Crystal record: Ag2CdZrSSe3 (Amm2)

Ag2CdZrSSe3 was modelled from Ag2CdSnSSe3 (Cm) by rearranging the Cd and Sn atoms into a pattern of space group Amm2, then replacing Sn by Zr.

VASP relaxed the cell in r2SCAN, with PBE PAW potentials (S, Se, Zr_sv, Ag, Cd), a 450 eV cutoff, Gaussian smearing of 0.1 eV. That geometry also served for the hybrid HSE06 (VASP). A copy was also relaxed with PBEsol (VASP).

Computing times, on virtual CPUs of a shared AMD EPYC server
Method | k-points | One run
r2SCAN (VASP) | 5×5×4 | 3.6 min on 12 CPUs
PBEsol (VASP) | 5×5×4 | 3.6 min on 6 CPUs
HSE06 (VASP) | 3×3×2 | 15 min on 16 CPUs
One run is the wall time to compute the 16-atom cell from scratch, at fixed geometry with those k-points, plus any analysis of its bands, orbitals and charges, which differs between methods.

The formation energy's elemental references include the S8 molecule.

Band gap (eV): r2SCAN gives 0.96, HSE06 gives 1.53, PBEsol gives 0.59
Formation energy (eV/atom): r2SCAN gives −0.715, PBEsol gives −0.530
Volume per atom (Å³): r2SCAN gives 27.29, PBEsol gives 26.22
Harmonic-mean electron mass (m_e): r2SCAN gives 0.707, PBEsol gives 0.649

In r2SCAN the gap is indirect; the valence edge is mainly Se p and Ag d; the conduction edge is mainly Zr d.

At 0 K, the machine-learned potential MACE-MPA-0 finds no imaginary vibration at the zone centre.

{"space_group": "Amm2 (No. 38)", "abc_angstrom": [8.515, 8.368, 12.254], "angles": [90, 90, 90], "sites": [["S", "2a", 0, 0, 0.1284], ["S", "2b", 0.5, 0, 0.6339], ["Se", "2b", 0.5, 0, 0.1203], ["Se", "2a", 0, 0, 0.6221], ["Se", "8f", 0.2528, 0.2592, 0.3673], ["Ag", "4e", 0.5, 0.2557, 0.0019], ["Ag", "4d", 0, 0.2833, 0.4921], ["Cd", "4c", 0.2464, 0, 0.2344], ["Zr", "4c", 0.2527, 0, 0.7444]]}